Relaxed structures: FeCoPtNi

A uniaxial stress strained FeCoPtNi along [010]. Positive strain is tensile. Indices refer to the conventional cell of the ordered crystal (Pmmm). On the tetragonal axes of the simpler crystal in which Fe and Co aren't told apart, [010] is of the type <100>. The atoms and the rest of the lattice relaxed, so that the only stress is the imposed one.

FeCoPtNi (Pmmm), spin-polarized, relaxed in PBEsol (VASP):
{"group": "Pmmm", "cell": {"a": 3.583, "b": 3.608, "c": 3.685}, "sites": [["Co", "1f", 0.5, 0.5, 0], ["Fe", "1a", 0, 0, 0], ["Ni", "1d", 0.5, 0, 0.5], ["Pt", "1g", 0, 0.5, 0.5]]}

FeCoPtNi (Pmmm), +0.5% uniaxial strain along [010], spin-polarized, relaxed in PBEsol (VASP):
{"group": "Pmmm", "cell": {"a": 3.575, "b": 3.626, "c": 3.679}, "sites": [["Co", "1f", 0.5, 0.5, 0], ["Fe", "1a", 0, 0, 0], ["Ni", "1d", 0.5, 0, 0.5], ["Pt", "1g", 0, 0.5, 0.5]]}

FeCoPtNi (Pmmm), +1% uniaxial strain along [010], spin-polarized, relaxed in PBEsol (VASP):
{"group": "Pmmm", "cell": {"a": 3.568, "b": 3.644, "c": 3.673}, "sites": [["Co", "1f", 0.5, 0.5, 0], ["Fe", "1a", 0, 0, 0], ["Ni", "1d", 0.5, 0, 0.5], ["Pt", "1g", 0, 0.5, 0.5]]}

FeCoPtNi (Pmmm), +1.5% uniaxial strain along [010], spin-polarized, relaxed in PBEsol (VASP):
{"group": "Pmmm", "cell": {"a": 3.56, "b": 3.662, "c": 3.668}, "sites": [["Co", "1f", 0.5, 0.5, 0], ["Fe", "1a", 0, 0, 0], ["Ni", "1d", 0.5, 0, 0.5], ["Pt", "1g", 0, 0.5, 0.5]]}

FeCoPtNi (Pmmm), +1.5% uniaxial strain along [010], other dimensions held, spin-polarized, relaxed in PBEsol (VASP):
{"group": "Pmmm", "cell": {"a": 3.583, "b": 3.662, "c": 3.685}, "sites": [["Co", "1f", 0.5, 0.5, 0], ["Fe", "1a", 0, 0, 0], ["Ni", "1d", 0.5, 0, 0.5], ["Pt", "1g", 0, 0.5, 0.5]]}
